Relaxed structures: GeBiSbTe4

In GeBiSbTe4, every Ge atom was replaced by Sn or Pb. Each began in the structure of GeBiSbTe4, and the atoms and the lattice relaxed within its symmetry.

SnBiSbTe4 (P21/m), relaxed in r2SCAN+rVV10 (VASP):
{"group": "P2_1/m", "cell": {"a": 7.591, "b": 4.379, "c": 14.34, "beta": 100.1}, "sites": [["Bi", "2e", 0.3259, 0.75, 0.7275], ["Sb", "2e", 0.1727, 0.75, 0.2783], ["Sn", "2e", 0.2489, 0.25, 0.9942], ["Te", "2e", 0.0359, 0.75, 0.8663], ["Te", "2e", 0.1123, 0.25, 0.6057], ["Te", "2e", 0.3725, 0.25, 0.3943], ["Te", "2e", 0.4567, 0.75, 0.1312]]}

PbBiSbTe4 (P21/m), relaxed in rev-vdW-DF2 (Quantum ESPRESSO):
{"group": "P2_1/m", "cell": {"a": 7.679, "b": 4.435, "c": 14.222, "beta": 100.35}, "sites": [["Bi", "2e", 0.323, 0.75, 0.7194], ["Pb", "2e", 0.2483, 0.25, 0.9947], ["Sb", "2e", 0.1767, 0.75, 0.286], ["Te", "2e", 0.0316, 0.75, 0.8575], ["Te", "2e", 0.1103, 0.25, 0.5971], ["Te", "2e", 0.3779, 0.25, 0.4037], ["Te", "2e", 0.4588, 0.75, 0.1396]]}

SnBiSbTe4 (P21/m), held on the lattice of GeBiSbTe4, relaxed in r2SCAN+rVV10 (VASP):
{"group": "P2_1/m", "cell": {"a": 7.457, "b": 4.3, "c": 14.18, "beta": 100.04}, "sites": [["Bi", "2e", 0.3251, 0.75, 0.7241], ["Sb", "2e", 0.1749, 0.75, 0.2811], ["Sn", "2e", 0.2482, 0.25, 0.9945], ["Te", "2e", 0.0337, 0.75, 0.8645], ["Te", "2e", 0.1107, 0.25, 0.5999], ["Te", "2e", 0.3758, 0.25, 0.4008], ["Te", "2e", 0.4558, 0.75, 0.1322]]}

SnBiSbTe4 (P21/m), held on the lattice of GeBiSbTe4, relaxed in rev-vdW-DF2 (Quantum ESPRESSO):
{"group": "P2_1/m", "cell": {"a": 7.498, "b": 4.327, "c": 13.969, "beta": 100.23}, "sites": [["Bi", "2e", 0.3239, 0.75, 0.7204], ["Sb", "2e", 0.1769, 0.75, 0.2848], ["Sn", "2e", 0.2482, 0.25, 0.9947], ["Te", "2e", 0.0323, 0.75, 0.8622], ["Te", "2e", 0.1096, 0.25, 0.5935], ["Te", "2e", 0.3794, 0.25, 0.4078], ["Te", "2e", 0.4562, 0.75, 0.1344]]}
